Crystal record: MoAgNi2 (Pmm2)

This crystal was derived from MoRuNi2 (Pmm2) by replacing Ru by Ag.

We optimised the atoms and lattice with plane-wave r2SCAN in our DFT code, keeping the symmetry. For comparison we relaxed it with PBEsol (our DFT code).

Computing times, on virtual CPUs of a shared AMD EPYC server
Method | k-points | One run
r2SCAN (our DFT code) | 14×9×8 | 87 s on 1 CPU
PBEsol (our DFT code) | 14×9×8 | 57 s on 1 CPU
mTASK (VASP) | 14×9×8 | not given
revTPSS (VASP) | 14×9×8 | not given
HSE06 (our DFT code) | 11×7×7 | 1.7 min on 4 CPUs
One run is the wall time to compute the 4-atom cell from scratch, at fixed geometry with those k-points, plus any analysis of its bands, orbitals and charges, which differs between methods.

The properties listed below are for a state with no moment on Ni. The plasma energy is the unscreened one, from the bands' slopes on the Fermi surface, which was sampled on a fine grid of its own, and not on the k-mesh. It is not the plasmon's energy, which is shifted by transitions between bands. Among metals that have been measured, Drude fits to optical data mostly come within 10% of such values for simple and noble metals. They are up to about 40% lower for transition metals and their compounds, and lower still for strongly correlated ones. The mean over directions is a root mean square. The resistivity is only the part that phonons cause in a perfect, ordered crystal, by the Boltzmann equation with harmonic phonons and no thermal expansion. In tests, half of 74 compounds measured 1.1 to 2 times r2SCAN's value, or 1.2 to 2.1 times PBEsol's, in part from their defects. A quarter measured more, carbides often several times as much, and a few about a third less than was computed. With a mean free path under about 3 nm a real metal's resistivity begins to saturate. That is left out, and may be why PBEsol puts titanium's and vanadium's about 25% high. The mean over directions is the inverse of the mean conductivity, and is near a polycrystal's value.

The crystal is orthorhombic (Pmm2). Its primitive cell in extended XYZ format, in Å:
4
Lattice="2.6157 0 0 0 4.3992 0 0 0 4.6023" pbc="T T T"
Ni 1.308 0 2.288
Ni 1.308 2.2 0.773
Mo 0 0 0.093
Ag 0 2.2 3.03

Formation energy (eV/atom): r2SCAN gives 0.308, PBEsol gives 0.228
Volume per atom (Å³): r2SCAN gives 13.24, PBEsol gives 13.02
Resistivity from phonons at 300 K (mean over directions), in μΩ cm: PBEsol gives 44.0
Drude plasma energy (mean over directions), in eV: r2SCAN gives 4.45, PBEsol gives 4.32

It has no band gap in r2SCAN, and the states at the Fermi level are mainly Ni d and Mo d. It has none in HSE06 either.

At 0 K, r2SCAN finds an imaginary vibration in a supercell of 180 atoms, which may only come from too few k-points, though PBEsol finds no imaginary vibration in a supercell of 180 atoms. In r2SCAN it is unstable against its elements.